Relaxed structures: CdTe

In CdTe, one Cd atom in 18 was replaced by V, Mn or Zn. All runs used one cell of 36 atoms, in which the atoms and the lattice relaxed.

V substituting for Cd in CdTe (P63mc), 1 in 18, spin-polarized, relaxed in r2SCAN (doubtful: the run may have ended in a false, metastable or unconverged electronic or spin state):
{"group": "R3m", "cell": {"a": 13.889, "c": 22.674}, "sites": [["Cd", "3a", 0, 0, 0.1114], ["Cd", "3a", 0, 0, 0.7767], ["Cd", "9b", 0.1094, 0.2188, 0.2799], ["Cd", "9b", 0.111, 0.5555, 0.2756], ["Cd", "9b", 0.1111, 0.2221, 0.9445], ["Cd", "18c", 0.0011, 0.3342, 0.7777], ["Te", "3a", 0, 0, 0.3278], ["Te", "3a", 0, 0, 0.6515], ["Te", "3a", 0, 0, 0.9864], ["Te", "9b", 0.1091, 0.2183, 0.4832], ["Te", "9b", 0.1108, 0.2216, 0.1543], ["Te", "9b", 0.1109, 0.2217, 0.8193], ["Te", "18c", 0.0002, 0.334, 0.319], ["V", "3a", 0, 0, 0.4494]]}

V substituting for Cd in CdTe (P63mc), 1 in 18, spin-polarized, relaxed in PBEsol:
{"group": "R3m", "cell": {"a": 13.739, "c": 22.468}, "sites": [["Cd", "3a", 0, 0, 0.1102], ["Cd", "3a", 0, 0, 0.4444], ["Cd", "9b", 0.1097, 0.2194, 0.6135], ["Cd", "9b", 0.1107, 0.2215, 0.9422], ["Cd", "9b", 0.111, 0.222, 0.2777], ["Cd", "18c", 0.0001, 0.332, 0.4442], ["Te", "3a", 0, 0, 0.3197], ["Te", "3a", 0, 0, 0.6628], ["Te", "3a", 0, 0, 0.9852], ["Te", "9b", 0.1075, 0.215, 0.816], ["Te", "9b", 0.1107, 0.2214, 0.488], ["Te", "9b", 0.1109, 0.2219, 0.1526], ["Te", "18c", 0.0001, 0.3342, 0.6523], ["V", "3a", 0, 0, 0.7821]]}

Mn substituting for Cd in CdTe (P63mc), 1 in 18, spin-polarized, relaxed in r2SCAN:
{"group": "R3m", "cell": {"a": 13.869, "c": 22.741}, "sites": [["Cd", "3a", 0, 0, 0.1112], ["Cd", "3a", 0, 0, 0.4444], ["Cd", "9b", 0.1104, 0.2208, 0.6119], ["Cd", "9b", 0.1108, 0.2216, 0.9433], ["Cd", "9b", 0.1109, 0.5555, 0.9445], ["Cd", "18c", 0.0001, 0.3325, 0.7779], ["Mn", "3a", 0, 0, 0.7779], ["Te", "3a", 0, 0, 0.3197], ["Te", "3a", 0, 0, 0.657], ["Te", "3a", 0, 0, 0.9864], ["Te", "9b", 0.1079, 0.2159, 0.8181], ["Te", "9b", 0.1109, 0.5554, 0.8196], ["Te", "9b", 0.111, 0.2221, 0.4869], ["Te", "18c", 0.0002, 0.333, 0.9862]]}

Mn substituting for Cd in CdTe (P63mc), 1 in 18, spin-polarized, relaxed in PBEsol:
{"group": "R3m", "cell": {"a": 13.712, "c": 22.485}, "sites": [["Cd", "3a", 0, 0, 0.1111], ["Cd", "3a", 0, 0, 0.4444], ["Cd", "9b", 0.1101, 0.2203, 0.6121], ["Cd", "9b", 0.1107, 0.2215, 0.9429], ["Cd", "9b", 0.1108, 0.5554, 0.9446], ["Cd", "18c", 0.0003, 0.3323, 0.778], ["Mn", "3a", 0, 0, 0.778], ["Te", "3a", 0, 0, 0.3196], ["Te", "3a", 0, 0, 0.6584], ["Te", "3a", 0, 0, 0.9863], ["Te", "9b", 0.1069, 0.2138, 0.8176], ["Te", "9b", 0.1108, 0.5554, 0.8197], ["Te", "9b", 0.111, 0.222, 0.487], ["Te", "18c", 0.0002, 0.3329, 0.9862]]}

Zn substituting for Cd in CdTe (P63mc), 1 in 18, relaxed in r2SCAN:
{"group": "R3m", "cell": {"a": 13.841, "c": 22.703}, "sites": [["Cd", "3a", 0, 0, 0.1109], ["Cd", "3a", 0, 0, 0.7785], ["Cd", "9b", 0.11, 0.22, 0.2797], ["Cd", "9b", 0.1101, 0.2202, 0.6089], ["Cd", "9b", 0.1108, 0.5554, 0.611], ["Cd", "18c", 0.0022, 0.3351, 0.1112], ["Te", "3a", 0, 0, 0.3265], ["Te", "3a", 0, 0, 0.6535], ["Te", "3a", 0, 0, 0.9862], ["Te", "9b", 0.1055, 0.2109, 0.4836], ["Te", "9b", 0.1103, 0.5551, 0.4861], ["Te", "9b", 0.1108, 0.2216, 0.1543], ["Te", "18c", 0.0005, 0.3346, 0.3193], ["Zn", "3a", 0, 0, 0.4446]]}

Zn substituting for Cd in CdTe (P63mc), 1 in 18, relaxed in PBEsol:
{"group": "R3m", "cell": {"a": 13.697, "c": 22.465}, "sites": [["Cd", "3a", 0, 0, 0.1109], ["Cd", "3a", 0, 0, 0.7785], ["Cd", "9b", 0.11, 0.22, 0.2796], ["Cd", "9b", 0.1101, 0.2203, 0.6089], ["Cd", "9b", 0.1107, 0.5554, 0.6111], ["Cd", "18c", 0.0021, 0.3351, 0.1112], ["Te", "3a", 0, 0, 0.3263], ["Te", "3a", 0, 0, 0.6535], ["Te", "3a", 0, 0, 0.9862], ["Te", "9b", 0.1056, 0.2113, 0.4836], ["Te", "9b", 0.1102, 0.5551, 0.4861], ["Te", "9b", 0.1108, 0.2216, 0.1543], ["Te", "18c", 0.0005, 0.3346, 0.3193], ["Zn", "3a", 0, 0, 0.4446]]}
